Relaxed structures: As2Se3

Sheets with different numbers of (100) layers were taken from layered As2Se3, stacked as in the bulk. Each sheet stands free in vacuum, and its atoms and in-plane lattice relaxed.

A sheet of As2Se3 (C2/m), 1 layer, relaxed in r2SCAN+D3(BJ) (VASP):
10
Lattice="9.5333 0 0 0 3.7198 0 0 0 18.7977" pbc="T T F"
Se 6.877 0 6.429
As 5.634 1.86 7.564
Se 0.582 1.86 7.782
As 8.544 0 8.768
Se 3.49 0 9.105
Se 6.759 1.86 9.693
As 1.705 1.86 10.029
Se 0.134 0 11.015
As 4.616 0 11.234
Se 3.372 1.86 12.368

A sheet of As2Se3 (C2/m), 2 layers, relaxed in r2SCAN+D3(BJ) (VASP):
20
Lattice="9.4991 0 0 0 3.7244 0 0 0 25.38" pbc="T T F"
Se 6.938 0 6.317
As 5.68 1.862 7.434
Se 0.635 1.862 7.665
As 8.582 0 8.659
Se 3.558 0 8.975
Se 6.777 1.862 9.58
As 1.788 1.862 9.913
Se 0.225 0 10.905
As 4.701 0 11.101
Se 3.433 1.862 12.23
Se 7.493 1.862 13.15
As 6.225 0 14.279
Se 1.201 0 14.475
As 9.138 1.862 15.467
Se 4.148 1.862 15.8
Se 7.367 0 16.406
As 2.344 0 16.721
Se 0.791 1.862 17.715
As 5.246 1.862 17.946
Se 3.988 0 19.063
